Relaxed structures: MoN

In MoN, every Mo atom was replaced by Hf or Ta. Each began in the structure of MoN, and the atoms and the lattice relaxed within its symmetry.

MoN (P63/mmc), unstable to distortion according to a learned potential, relaxed in LAK (VASP):
{"group": "P6_3/mmc", "cell": {"a": 2.884, "c": 5.725}, "sites": [["Mo", "2a", 0, 0, 0], ["N", "2d", "1/3", "2/3", 0.75]]}

HfN (P63/mmc), relaxed in r2SCAN (VASP) (doubtful):
{"group": "P6_3/mmc", "cell": {"a": 3.142, "c": 5.589}, "sites": [["Hf", "2a", 0, 0, 0], ["N", "2d", "1/3", "2/3", 0.75]]}

HfN (P63/mmc), relaxed in LAK (VASP):
{"group": "P6_3/mmc", "cell": {"a": 3.162, "c": 5.644}, "sites": [["Hf", "2a", 0, 0, 0], ["N", "2d", "1/3", "2/3", 0.75]]}

TaN (P63/mmc), relaxed in LAK (VASP):
{"group": "P6_3/mmc", "cell": {"a": 2.928, "c": 5.96}, "sites": [["N", "2d", "1/3", "2/3", 0.75], ["Ta", "2a", 0, 0, 0]]}

TaN (P63/mmc), held on the lattice of MoN, relaxed in r2SCAN (VASP):
{"group": "P6_3/mmc", "cell": {"a": 2.853, "c": 5.675}, "sites": [["N", "2d", "1/3", "2/3", 0.75], ["Ta", "2a", 0, 0, 0]]}

TaN (P63/mmc), held on the lattice of MoN, relaxed in LAK (VASP):
{"group": "P6_3/mmc", "cell": {"a": 2.884, "c": 5.725}, "sites": [["N", "2d", "1/3", "2/3", 0.75], ["Ta", "2a", 0, 0, 0]]}
